Relaxed structures: Zr2TiN3

The amount of Nb in Zr2TiN3 was varied, by putting it in place of one Zr atom (site 2 of 3) in cells of 24 and 12 atoms. In each cell the atoms and the lattice relaxed.

Nb substituting for Zr (site 2 of 3) in Zr2TiN3 (P2/m), 12.5% Nb, relaxed in r2SCAN (VASP):
{"group": "C2/m", "cell": {"a": 10.943, "b": 6.327, "c": 9.488, "beta": 125.16}, "sites": [["N", "4g", 0, 0.2497, 0], ["N", "4i", 0.0756, 0, 0.3252], ["N", "4i", 0.0757, 0.5, 0.3242], ["N", "4i", 0.2496, 0.5, 0.9993], ["N", "8j", 0.165, 0.2496, 0.6705], ["Nb", "2c", 0, 0, 0.5], ["Ti", "8j", 0.0832, 0.2467, 0.8295], ["Zr", "2d", 0, 0.5, 0.5], ["Zr", "4f", 0.25, 0.25, 0.5], ["Zr", "4i", 0.1663, 0, 0.161], ["Zr", "4i", 0.168, 0.5, 0.1632]]}

Nb substituting for Zr (site 2 of 3) in Zr2TiN3 (P2/m), 12.5% Nb, relaxed in PBEsol (VASP):
{"group": "C2/m", "cell": {"a": 10.863, "b": 6.278, "c": 9.413, "beta": 125.16}, "sites": [["N", "4g", 0, 0.2495, 0], ["N", "4i", 0.0745, 0, 0.3254], ["N", "4i", 0.0749, 0.5, 0.3236], ["N", "4i", 0.2498, 0.5, 0.9992], ["N", "8j", 0.1639, 0.2483, 0.6701], ["Nb", "2c", 0, 0, 0.5], ["Ti", "8j", 0.0839, 0.2475, 0.8312], ["Zr", "2d", 0, 0.5, 0.5], ["Zr", "4f", 0.25, 0.25, 0.5], ["Zr", "4i", 0.1665, 0, 0.1625], ["Zr", "4i", 0.1675, 0.5, 0.1633]]}

Nb substituting for Zr (site 2 of 3) in Zr2TiN3 (P2/m), 25% Nb, relaxed in r2SCAN (VASP):
12
Lattice="0 3.1499 0 5.4535 0 -0.0061 0.0086 0 -7.7348" pbc="T T T"
Zr 0.954 1.575 -6.483
Ti 3.614 0 -6.386
N 1.866 0 -5.171
N 4.51 1.575 -5.227
Zr 0.004 0 -3.867
Nb 2.731 1.575 -3.87
N 3.596 0 -2.57
N 0.952 1.575 -2.513
Ti 1.848 0 -1.355
Zr 4.508 1.575 -1.258
N 0 0 0
N 2.727 1.575 -0.003

Nb substituting for Zr (site 2 of 3) in Zr2TiN3 (P2/m), 25% Nb, relaxed in PBEsol (VASP):
12
Lattice="0 3.1267 0 5.4103 0 -0.0053 0.0075 0 -7.6733" pbc="T T T"
Ti 3.585 0 -6.356
Zr 0.938 1.563 -6.421
N 4.461 1.563 -5.185
N 1.863 0 -5.124
Zr 0.004 0 -3.837
Nb 2.709 1.563 -3.839
N 3.555 0 -2.554
N 0.957 1.563 -2.494
Ti 1.833 0 -1.322
Zr 4.479 1.563 -1.258
N 0 0 0
N 2.705 1.563 -0.003
